ScZrZn (P4/nmm)

ScZrZn was modelled from ScZrAl (P4/nmm) by replacing Al by Zn.

r2SCAN: meta-GGA DFT (our DFT code), gave the structure
HSE06: hybrid DFT (our DFT code), relaxed for itself

Computing times, on virtual CPUs of a shared AMD EPYC server
Method | k-points | One run
r2SCAN (our DFT code) | 11×11×3 | 48 s on 1 CPU
mBEEF (VASP) | 11×11×3 | not given
r2SCAN+D3(BJ)-ATM (our DFT code) | 11×11×3 | 40 s on 1 CPU
HSE06 (our DFT code) | 9×9×3 | 71 s on 4 CPUs
HISS (our DFT code) | 9×9×3 | 71 s on 4 CPUs
One run is the wall time to compute the 6-atom cell from scratch, at fixed geometry with those k-points, plus any analysis of its bands, orbitals and charges, which differs between methods.

The plasma energy is the unscreened one, from the bands' slopes on the Fermi surface, which was sampled on a fine grid of its own, and not on the k-mesh. It is not the plasmon's energy, which is shifted by transitions between bands. Among metals that have been measured, Drude fits to optical data mostly come within 10% of such values for simple and noble metals. They are up to about 40% lower for transition metals and their compounds, and lower still for strongly correlated ones. The mean over directions is a root mean square, and can be far from the value in any one direction: here the values in the basal plane and along c differ by a factor of up to 1.5. The resistivity is only the part that phonons cause in a perfect, ordered crystal, by the Boltzmann equation with harmonic phonons and no thermal expansion. In tests, half of 74 compounds measured 1.1 to 2 times r2SCAN's value, or 1.2 to 2.1 times PBEsol's, in part from their defects. A quarter measured more, carbides often several times as much, and a few about a third less than was computed. With a mean free path under about 3 nm a real metal's resistivity begins to saturate. That is left out, and may be why PBEsol puts titanium's and vanadium's about 25% high. Vanadium's is 60% high in r2SCAN, which makes its coupling too strong. The mean over directions is the inverse of the mean conductivity, and is near a polycrystal's value. HSE06 tends to make a metal's bands too wide and its moments too large, so a GGA is often nearer to measurement.

The crystal is tetragonal (P4/nmm). Its primitive cell in JSON:
{"lattice_angstrom": [[3.2649, 0.0, 0.0], [0.0, 3.2649, 0.0], [0.0, 0.0, 11.575]], "species": ["Zn", "Zn", "Sc", "Sc", "Zr", "Zr"], "fractional": [[0.5, 0.0, 0.748], [0.0, 0.5, 0.252], [0.5, 0.0, 0.1041], [0.0, 0.5, 0.8959], [0.5, 0.0, 0.4087], [0.0, 0.5, 0.5913]]}

At 0 K, r2SCAN finds no imaginary vibration in a supercell of 192 atoms.

Formation energy (eV/atom): r2SCAN gives −0.237, HSE06 gives −0.225
Volume per atom (Å³): r2SCAN gives 20.56, HSE06 gives 20.85
Resistivity from phonons at 300 K (mean over directions), in μΩ cm: r2SCAN gives 68.0
Drude plasma energy (mean over directions), in eV: r2SCAN gives 3.12

It has no band gap in r2SCAN, and the states at the Fermi level are mainly Sc d and Zr d. It has none in HSE06 or HISS either.